Relaxed structures: ZrNi2Sb

In ZrNi2Sb, every Ni atom was replaced by Fe, Co, Cu or Pd. Each began in the structure of ZrNi2Sb, and the atoms and the lattice relaxed within its symmetry.

ZrNi2Sb (P63/mmc), relaxed in AM05 (VASP):
{"group": "P6_3/mmc", "cell": {"a": 4.183, "c": 8.158}, "sites": [["Ni", "4f", "1/3", "2/3", 0.5946], ["Sb", "2a", 0, 0, 0], ["Zr", "2c", "1/3", "2/3", 0.25]]}

ZrNi2Sb (P63/mmc), relaxed in MS-B86bl (VASP):
{"group": "P6_3/mmc", "cell": {"a": 4.198, "c": 8.242}, "sites": [["Ni", "4f", "1/3", "2/3", 0.596], ["Sb", "2a", 0, 0, 0], ["Zr", "2c", "1/3", "2/3", 0.25]]}

ZrNi2Sb (P63/mmc), relaxed in r2SCAN+rVV10 (our DFT code):
{"group": "P6_3/mmc", "cell": {"a": 4.186, "c": 8.249}, "sites": [["Ni", "4f", "1/3", "2/3", 0.5956], ["Sb", "2a", 0, 0, 0], ["Zr", "2c", "1/3", "2/3", 0.25]]}

ZrNi2Sb (P63/mmc), relaxed in HSE12 (our DFT code):
{"group": "P6_3/mmc", "cell": {"a": 4.175, "c": 8.242}, "sites": [["Ni", "4f", "1/3", "2/3", 0.5952], ["Sb", "2a", 0, 0, 0], ["Zr", "2c", "1/3", "2/3", 0.25]]}

ZrFe2Sb (P63/mmc), spin-polarized, not the ground state, relaxed in PBEsol (our DFT code):
{"group": "P6_3/mmc", "cell": {"a": 4.241, "c": 7.996}, "sites": [["Fe", "4f", "1/3", "2/3", 0.5999], ["Sb", "2a", 0, 0, 0], ["Zr", "2c", "1/3", "2/3", 0.25]]}

ZrFe2Sb (P63/mmc), spin-polarized, not the ground state, relaxed in AM05 (VASP):
{"group": "P6_3/mmc", "cell": {"a": 4.238, "c": 7.977}, "sites": [["Fe", "4f", "1/3", "2/3", 0.599], ["Sb", "2a", 0, 0, 0], ["Zr", "2c", "1/3", "2/3", 0.25]]}

ZrFe2Sb (P63/mmc), spin-polarized, not the ground state, relaxed in r2SCAN+rVV10 (our DFT code):
{"group": "P6_3/mmc", "cell": {"a": 4.384, "c": 8.044}, "sites": [["Fe", "4f", "1/3", "2/3", 0.5996], ["Sb", "2a", 0, 0, 0], ["Zr", "2c", "1/3", "2/3", 0.25]]}

ZrFe2Sb (P63/mmc), spin-polarized, not the ground state, relaxed in HSE06 (our DFT code):
{"group": "P6_3/mmc", "cell": {"a": 4.455, "c": 8.115}, "sites": [["Fe", "4f", "1/3", "2/3", 0.5999], ["Sb", "2a", 0, 0, 0], ["Zr", "2c", "1/3", "2/3", 0.25]]}

ZrFe2Sb (P63/mmc), spin-polarized, not the ground state, relaxed in HSE12 (our DFT code):
{"group": "P6_3/mmc", "cell": {"a": 4.478, "c": 8.124}, "sites": [["Fe", "4f", "1/3", "2/3", 0.5979], ["Sb", "2a", 0, 0, 0], ["Zr", "2c", "1/3", "2/3", 0.25]]}

ZrCo2Sb (P63/mmc), relaxed in PBEsol (our DFT code):
{"group": "P6_3/mmc", "cell": {"a": 4.141, "c": 8.192}, "sites": [["Co", "4f", "1/3", "2/3", 0.5918], ["Sb", "2a", 0, 0, 0], ["Zr", "2c", "1/3", "2/3", 0.25]]}

ZrCo2Sb (P63/mmc), relaxed in AM05 (VASP):
{"group": "P6_3/mmc", "cell": {"a": 4.137, "c": 8.177}, "sites": [["Co", "4f", "1/3", "2/3", 0.5914], ["Sb", "2a", 0, 0, 0], ["Zr", "2c", "1/3", "2/3", 0.25]]}

ZrCo2Sb (P63/mmc), relaxed in r2SCAN+rVV10 (our DFT code):
{"group": "P6_3/mmc", "cell": {"a": 4.146, "c": 8.241}, "sites": [["Co", "4f", "1/3", "2/3", 0.5909], ["Sb", "2a", 0, 0, 0], ["Zr", "2c", "1/3", "2/3", 0.25]]}

ZrCo2Sb (P63/mmc), relaxed in HSE06 (our DFT code):
{"group": "P6_3/mmc", "cell": {"a": 4.13, "c": 8.232}, "sites": [["Co", "4f", "1/3", "2/3", 0.5872], ["Sb", "2a", 0, 0, 0], ["Zr", "2c", "1/3", "2/3", 0.25]]}

ZrCo2Sb (P63/mmc), relaxed in HSE12 (our DFT code):
{"group": "P6_3/mmc", "cell": {"a": 4.121, "c": 8.21}, "sites": [["Co", "4f", "1/3", "2/3", 0.5861], ["Sb", "2a", 0, 0, 0], ["Zr", "2c", "1/3", "2/3", 0.25]]}

ZrCu2Sb (P63/mmc), unstable to distortion according to a learned potential, relaxed in PBEsol (our DFT code):
{"group": "P6_3/mmc", "cell": {"a": 4.34, "c": 8.227}, "sites": [["Cu", "4f", "1/3", "2/3", 0.6009], ["Sb", "2a", 0, 0, 0], ["Zr", "2c", "1/3", "2/3", 0.25]]}

ZrCu2Sb (P63/mmc), unstable to distortion according to a learned potential, relaxed in AM05 (VASP):
{"group": "P6_3/mmc", "cell": {"a": 4.34, "c": 8.213}, "sites": [["Cu", "4f", "1/3", "2/3", 0.6001], ["Sb", "2a", 0, 0, 0], ["Zr", "2c", "1/3", "2/3", 0.25]]}

ZrCu2Sb (P63/mmc), unstable to distortion according to a learned potential, relaxed in r2SCAN+rVV10 (our DFT code):
{"group": "P6_3/mmc", "cell": {"a": 4.346, "c": 8.285}, "sites": [["Cu", "4f", "1/3", "2/3", 0.6011], ["Sb", "2a", 0, 0, 0], ["Zr", "2c", "1/3", "2/3", 0.25]]}

ZrCu2Sb (P63/mmc), unstable to distortion according to a learned potential, relaxed in HSE06 (our DFT code):
{"group": "P6_3/mmc", "cell": {"a": 4.362, "c": 8.35}, "sites": [["Cu", "4f", "1/3", "2/3", 0.5998], ["Sb", "2a", 0, 0, 0], ["Zr", "2c", "1/3", "2/3", 0.25]]}

ZrCu2Sb (P63/mmc), unstable to distortion according to a learned potential, relaxed in HSE12 (our DFT code):
{"group": "P6_3/mmc", "cell": {"a": 4.354, "c": 8.349}, "sites": [["Cu", "4f", "1/3", "2/3", 0.5994], ["Sb", "2a", 0, 0, 0], ["Zr", "2c", "1/3", "2/3", 0.25]]}

ZrPd2Sb (P63/mmc), relaxed in PBEsol (our DFT code):
{"group": "P6_3/mmc", "cell": {"a": 4.431, "c": 8.587}, "sites": [["Pd", "4f", "1/3", "2/3", 0.593], ["Sb", "2a", 0, 0, 0], ["Zr", "2c", "1/3", "2/3", 0.25]]}

ZrPd2Sb (P63/mmc), relaxed in AM05 (VASP):
{"group": "P6_3/mmc", "cell": {"a": 4.426, "c": 8.569}, "sites": [["Pd", "4f", "1/3", "2/3", 0.5926], ["Sb", "2a", 0, 0, 0], ["Zr", "2c", "1/3", "2/3", 0.25]]}

ZrPd2Sb (P63/mmc), relaxed in MS-B86bl (VASP):
{"group": "P6_3/mmc", "cell": {"a": 4.441, "c": 8.677}, "sites": [["Pd", "4f", "1/3", "2/3", 0.5933], ["Sb", "2a", 0, 0, 0], ["Zr", "2c", "1/3", "2/3", 0.25]]}

ZrPd2Sb (P63/mmc), relaxed in r2SCAN+rVV10 (our DFT code):
{"group": "P6_3/mmc", "cell": {"a": 4.438, "c": 8.667}, "sites": [["Pd", "4f", "1/3", "2/3", 0.5939], ["Sb", "2a", 0, 0, 0], ["Zr", "2c", "1/3", "2/3", 0.25]]}

ZrPd2Sb (P63/mmc), relaxed in HSE06 (our DFT code):
{"group": "P6_3/mmc", "cell": {"a": 4.437, "c": 8.678}, "sites": [["Pd", "4f", "1/3", "2/3", 0.5933], ["Sb", "2a", 0, 0, 0], ["Zr", "2c", "1/3", "2/3", 0.25]]}

ZrPd2Sb (P63/mmc), relaxed in HSE12 (our DFT code):
{"group": "P6_3/mmc", "cell": {"a": 4.431, "c": 8.668}, "sites": [["Pd", "4f", "1/3", "2/3", 0.5931], ["Sb", "2a", 0, 0, 0], ["Zr", "2c", "1/3", "2/3", 0.25]]}

ZrPd2Sb (P63/mmc), held on the lattice of ZrNi2Sb, relaxed in r2SCAN (our DFT code):
{"group": "P6_3/mmc", "cell": {"a": 4.196, "c": 8.293}, "sites": [["Pd", "4f", "1/3", "2/3", 0.594], ["Sb", "2a", 0, 0, 0], ["Zr", "2c", "1/3", "2/3", 0.25]]}

ZrPd2Sb (P63/mmc), held on the lattice of ZrNi2Sb, relaxed in PBEsol (our DFT code):
{"group": "P6_3/mmc", "cell": {"a": 4.184, "c": 8.178}, "sites": [["Pd", "4f", "1/3", "2/3", 0.5931], ["Sb", "2a", 0, 0, 0], ["Zr", "2c", "1/3", "2/3", 0.25]]}

ZrPd2Sb (P63/mmc), held on the lattice of ZrNi2Sb, relaxed in AM05 (VASP):
{"group": "P6_3/mmc", "cell": {"a": 4.182, "c": 8.159}, "sites": [["Pd", "4f", "1/3", "2/3", 0.5928], ["Sb", "2a", 0, 0, 0], ["Zr", "2c", "1/3", "2/3", 0.25]]}

ZrPd2Sb (P63/mmc), held on the lattice of ZrNi2Sb, relaxed in r2SCAN+rVV10 (our DFT code):
{"group": "P6_3/mmc", "cell": {"a": 4.186, "c": 8.249}, "sites": [["Pd", "4f", "1/3", "2/3", 0.5937], ["Sb", "2a", 0, 0, 0], ["Zr", "2c", "1/3", "2/3", 0.25]]}

ZrPd2Sb (P63/mmc), held on the lattice of ZrNi2Sb, relaxed in HSE06 (our DFT code):
{"group": "P6_3/mmc", "cell": {"a": 4.183, "c": 8.259}, "sites": [["Pd", "4f", "1/3", "2/3", 0.5935], ["Sb", "2a", 0, 0, 0], ["Zr", "2c", "1/3", "2/3", 0.25]]}

ZrPd2Sb (P63/mmc), held on the lattice of ZrNi2Sb, relaxed in HSE12 (our DFT code):
{"group": "P6_3/mmc", "cell": {"a": 4.175, "c": 8.243}, "sites": [["Pd", "4f", "1/3", "2/3", 0.5933], ["Sb", "2a", 0, 0, 0], ["Zr", "2c", "1/3", "2/3", 0.25]]}
